Relaxed structures: In4Se3

Shear strain was applied to In4Se3 between [010] and [001]. The strain is the decrease of the right angle between them, in hundredths of a radian. Only the atoms relaxed in the strained cells.

In4Se3 (Pnnm), relaxed in HSE06:
{"group": "Pnnm", "cell": {"a": 12.469, "b": 15.684, "c": 4.112}, "sites": [["In", "4g", 0.0284, 0.1891, 0], ["In", "4g", 0.1083, 0.4252, 0], ["In", "4g", 0.145, 0.0378, 0], ["In", "4g", 0.1592, 0.7108, 0], ["Se", "4g", 0.1421, 0.2707, 0.5], ["Se", "4g", 0.1518, 0.6001, 0.5], ["Se", "4g", 0.1555, 0.9325, 0.5]]}

In4Se3 (Pnnm), relaxed in r2SCAN:
{"group": "Pnnm", "cell": {"a": 12.484, "b": 15.569, "c": 4.119}, "sites": [["In", "4g", 0.0271, 0.1888, 0], ["In", "4g", 0.1082, 0.426, 0], ["In", "4g", 0.144, 0.0366, 0], ["In", "4g", 0.1603, 0.711, 0], ["Se", "4g", 0.1406, 0.2713, 0.5], ["Se", "4g", 0.1527, 0.5991, 0.5], ["Se", "4g", 0.1561, 0.93, 0.5]]}

In4Se3 (Pnnm), +1.8% shear strain between [010] and [001], relaxed in HSE06:
{"group": "P2_1/c", "cell": {"a": 4.113, "b": 12.47, "c": 16.137, "beta": 103.73}, "sites": [["In", "4e", 0.0396, 0.6449, 0.5378], ["In", "4e", 0.1941, 0.5281, 0.689], ["In", "4e", 0.2925, 0.1594, 0.2892], ["In", "4e", 0.4243, 0.6082, 0.9251], ["Se", "4e", 0.1034, 0.6519, 0.1001], ["Se", "4e", 0.2314, 0.1419, 0.7294], ["Se", "4e", 0.441, 0.6556, 0.4325]]}

In4Se3 (Pnnm), +1.8% shear strain between [010] and [001], relaxed in PBEsol:
{"group": "P2_1/c", "cell": {"a": 4.138, "b": 12.263, "c": 15.386, "beta": 104.57}, "sites": [["In", "4e", 0.0234, 0.6438, 0.5265], ["In", "4e", 0.1905, 0.5232, 0.6841], ["In", "4e", 0.2988, 0.1613, 0.2938], ["In", "4e", 0.4212, 0.6025, 0.9231], ["Se", "4e", 0.0906, 0.6485, 0.0895], ["Se", "4e", 0.2312, 0.137, 0.7309], ["Se", "4e", 0.4194, 0.6562, 0.4158]]}

In4Se3 (Pnnm), +1.8% shear strain between [010] and [001], relaxed in r2SCAN:
{"group": "P2_1/c", "cell": {"a": 4.119, "b": 12.485, "c": 16.028, "beta": 103.86}, "sites": [["In", "4e", 0.0371, 0.6439, 0.5365], ["In", "4e", 0.1938, 0.5269, 0.6887], ["In", "4e", 0.2927, 0.1603, 0.289], ["In", "4e", 0.4248, 0.6081, 0.9259], ["Se", "4e", 0.1018, 0.6528, 0.0991], ["Se", "4e", 0.2306, 0.1405, 0.7287], ["Se", "4e", 0.4372, 0.6562, 0.4299]]}

In4Se3 (Pnnm), +3.6% shear strain between [010] and [001], relaxed in HSE06:
{"group": "P2_1/c", "cell": {"a": 4.114, "b": 12.47, "c": 16.067, "beta": 102.76}, "sites": [["In", "4e", 0.0414, 0.6451, 0.5379], ["In", "4e", 0.1993, 0.5281, 0.6889], ["In", "4e", 0.2953, 0.1594, 0.2891], ["In", "4e", 0.4239, 0.608, 0.925], ["Se", "4e", 0.1071, 0.6517, 0.1003], ["Se", "4e", 0.2333, 0.1418, 0.7295], ["Se", "4e", 0.4498, 0.6559, 0.4327]]}

In4Se3 (Pnnm), +3.6% shear strain between [010] and [001], relaxed in PBEsol:
{"group": "P2_1/c", "cell": {"a": 4.139, "b": 12.263, "c": 15.315, "beta": 103.61}, "sites": [["In", "4e", 0.0207, 0.6438, 0.5268], ["In", "4e", 0.1981, 0.5231, 0.684], ["In", "4e", 0.3036, 0.1614, 0.2937], ["In", "4e", 0.4197, 0.6022, 0.923], ["Se", "4e", 0.092, 0.6486, 0.0897], ["Se", "4e", 0.2309, 0.137, 0.731], ["Se", "4e", 0.4235, 0.6564, 0.4161]]}

In4Se3 (Pnnm), +3.6% shear strain between [010] and [001], relaxed in r2SCAN:
{"group": "P2_1/c", "cell": {"a": 4.12, "b": 12.485, "c": 15.958, "beta": 102.89}, "sites": [["In", "4e", 0.0377, 0.644, 0.5367], ["In", "4e", 0.199, 0.5266, 0.6885], ["In", "4e", 0.2959, 0.1605, 0.2889], ["In", "4e", 0.4239, 0.6078, 0.9257], ["Se", "4e", 0.105, 0.6528, 0.0992], ["Se", "4e", 0.2326, 0.1402, 0.729], ["Se", "4e", 0.4446, 0.6565, 0.4302]]}

In4Se3 (Pnnm), +5.4% shear strain between [010] and [001], relaxed in HSE06:
{"group": "P2_1/c", "cell": {"a": 4.115, "b": 12.47, "c": 15.997, "beta": 101.78}, "sites": [["In", "4e", 0.0436, 0.6452, 0.5381], ["In", "4e", 0.2036, 0.5278, 0.6887], ["In", "4e", 0.2984, 0.1595, 0.2889], ["In", "4e", 0.4221, 0.6074, 0.9248], ["Se", "4e", 0.1109, 0.6518, 0.1006], ["Se", "4e", 0.2359, 0.1416, 0.7298], ["Se", "4e", 0.4587, 0.6565, 0.433]]}

In4Se3 (Pnnm), +5.4% shear strain between [010] and [001], relaxed in PBEsol:
{"group": "P2_1/c", "cell": {"a": 4.14, "b": 12.263, "c": 15.246, "beta": 102.64}, "sites": [["In", "4e", 0.018, 0.6438, 0.5272], ["In", "4e", 0.2032, 0.5227, 0.6839], ["In", "4e", 0.3087, 0.1617, 0.2936], ["In", "4e", 0.4158, 0.6015, 0.9228], ["Se", "4e", 0.0933, 0.6486, 0.09], ["Se", "4e", 0.2324, 0.1366, 0.7313], ["Se", "4e", 0.4276, 0.6569, 0.4166]]}

In4Se3 (Pnnm), +5.4% shear strain between [010] and [001], relaxed in r2SCAN:
{"group": "P2_1/c", "cell": {"a": 4.121, "b": 12.485, "c": 15.888, "beta": 101.91}, "sites": [["In", "4e", 0.0387, 0.644, 0.5369], ["In", "4e", 0.2037, 0.5264, 0.6884], ["In", "4e", 0.2992, 0.1606, 0.2888], ["In", "4e", 0.422, 0.6072, 0.9255], ["Se", "4e", 0.1084, 0.6529, 0.0995], ["Se", "4e", 0.2348, 0.14, 0.7292], ["Se", "4e", 0.4525, 0.6571, 0.4305]]}
